Relaxed structures: Ba2Au3Zn4Al

One point defect at a time was put into Ba2Au3Zn4Al: Al vacancy; Zn vacancy (site 2 of 3). The perfect cell has 40 atoms. Its lattice was held, and the atoms relaxed.

Ba2Au3Zn4Al (P-4m2), relaxed in r2SCAN:
{"group": "P-4m2", "cell": {"a": 4.509, "c": 11.083}, "sites": [["Al", "1b", 0.5, 0.5, 0], ["Au", "1a", 0, 0, 0], ["Au", "2g", 0, 0.5, 0.3729], ["Ba", "2g", 0, 0.5, 0.7486], ["Zn", "1c", 0.5, 0.5, 0.5], ["Zn", "1d", 0, 0, 0.5], ["Zn", "2g", 0, 0.5, 0.1257]]}

Ba2Au3Zn4Al (P-4m2), relaxed in PBEsol:
{"group": "P-4m2", "cell": {"a": 4.415, "c": 11.147}, "sites": [["Al", "1b", 0.5, 0.5, 0], ["Au", "1a", 0, 0, 0], ["Au", "2g", 0, 0.5, 0.3706], ["Ba", "2g", 0, 0.5, 0.7471], ["Zn", "1c", 0.5, 0.5, 0.5], ["Zn", "1d", 0, 0, 0.5], ["Zn", "2g", 0, 0.5, 0.1297]]}

Ba2Au3Zn4Al (P-4m2), relaxed in r2SCAN+SOC:
{"group": "P-4m2", "cell": {"a": 4.496, "c": 11.058}, "sites": [["Al", "1b", 0.5, 0.5, 0], ["Au", "1a", 0, 0, 0], ["Au", "2g", 0, 0.5, 0.3737], ["Ba", "2g", 0, 0.5, 0.748], ["Zn", "1c", 0.5, 0.5, 0.5], ["Zn", "1d", 0, 0, 0.5], ["Zn", "2g", 0, 0.5, 0.1267]]}

A neutral Al vacancy in Ba2Au3Zn4Al (P-4m2), 40-atom cell, relaxed in r2SCAN:
{"group": "I-4m2", "cell": {"a": 9.017, "c": 22.166}, "sites": [["Al", "2b", 0, 0, 0.5], ["Al", "4f", 0, 0.5, 0.0044], ["Au", "8g", 0.2452, 0.2452, 0.5], ["Au", "8i", 0, 0.249, 0.8153], ["Au", "8i", 0, 0.2508, 0.3128], ["Ba", "8i", 0, 0.2465, 0.1232], ["Ba", "8i", 0, 0.2505, 0.6258], ["Zn", "2c", 0, 0.5, 0.25], ["Zn", "2d", 0, 0.5, 0.75], ["Zn", "4e", 0, 0, 0.2498], ["Zn", "8h", 0.2487, 0.2513, 0.75], ["Zn", "8i", 0, 0.2492, 0.4352], ["Zn", "8i", 0, 0.2581, 0.941]]}

A neutral Al vacancy in Ba2Au3Zn4Al (P-4m2), 40-atom cell, relaxed in PBEsol:
{"group": "I-4m2", "cell": {"a": 8.83, "c": 22.294}, "sites": [["Al", "2c", 0, 0.5, 0.25], ["Al", "4e", 0, 0, 0.2457], ["Au", "8h", 0.2419, 0.2581, 0.25], ["Au", "8i", 0, 0.2499, 0.0633], ["Au", "8i", 0, 0.251, 0.5672], ["Ba", "8i", 0, 0.2483, 0.3763], ["Ba", "8i", 0, 0.2526, 0.8745], ["Zn", "2a", 0, 0, 0], ["Zn", "2b", 0, 0, 0.5], ["Zn", "4f", 0, 0.5, 0.5006], ["Zn", "8g", 0.2476, 0.2476, 0.5], ["Zn", "8i", 0, 0.2463, 0.6905], ["Zn", "8i", 0, 0.25, 0.1822]]}

A neutral Zn vacancy (site 2 of 3) in Ba2Au3Zn4Al (P-4m2), 40-atom cell, relaxed in r2SCAN:
{"group": "I-4m2", "cell": {"a": 9.017, "c": 22.166}, "sites": [["Al", "8h", 0.2456, 0.2544, 0.25], ["Au", "2c", 0, 0.5, 0.25], ["Au", "2d", 0, 0.5, 0.75], ["Au", "4e", 0, 0, 0.2498], ["Au", "8i", 0, 0.2479, 0.4352], ["Au", "8i", 0, 0.2598, 0.9364], ["Ba", "8i", 0, 0.2411, 0.1204], ["Ba", "8i", 0, 0.2503, 0.6254], ["Zn", "2b", 0, 0, 0.5], ["Zn", "4f", 0, 0.5, 0.0044], ["Zn", "8g", 0.2474, 0.2474, 0.5], ["Zn", "8i", 0, 0.2496, 0.8117], ["Zn", "8i", 0, 0.2531, 0.314]]}

A neutral Zn vacancy (site 2 of 3) in Ba2Au3Zn4Al (P-4m2), 40-atom cell, relaxed in PBEsol:
{"group": "I-4m2", "cell": {"a": 8.83, "c": 22.294}, "sites": [["Al", "8h", 0.2465, 0.2535, 0.25], ["Au", "2c", 0, 0.5, 0.25], ["Au", "2d", 0, 0.5, 0.75], ["Au", "4e", 0, 0, 0.2502], ["Au", "8i", 0, 0.2481, 0.4342], ["Au", "8i", 0, 0.2574, 0.9356], ["Ba", "8i", 0, 0.2421, 0.1202], ["Ba", "8i", 0, 0.2507, 0.6243], ["Zn", "2b", 0, 0, 0.5], ["Zn", "4f", 0, 0.5, 0.0036], ["Zn", "8g", 0.2482, 0.2482, 0.5], ["Zn", "8i", 0, 0.2492, 0.8141], ["Zn", "8i", 0, 0.2529, 0.3156]]}

A neutral Zn vacancy (site 2 of 3) in Ba2Au3Zn4Al (P-4m2), 40-atom cell, relaxed in r2SCAN+SOC:
{"group": "I-4m2", "cell": {"a": 8.992, "c": 22.115}, "sites": [["Al", "8h", 0.2452, 0.2548, 0.25], ["Au", "2c", 0, 0.5, 0.25], ["Au", "2d", 0, 0.5, 0.75], ["Au", "4e", 0, 0, 0.2501], ["Au", "8i", 0, 0.2482, 0.4357], ["Au", "8i", 0, 0.2599, 0.9366], ["Ba", "8i", 0, 0.241, 0.12], ["Ba", "8i", 0, 0.2502, 0.6249], ["Zn", "2b", 0, 0, 0.5], ["Zn", "4f", 0, 0.5, 0.0042], ["Zn", "8g", 0.2481, 0.2481, 0.5], ["Zn", "8i", 0, 0.2497, 0.8119], ["Zn", "8i", 0, 0.2531, 0.3145]]}
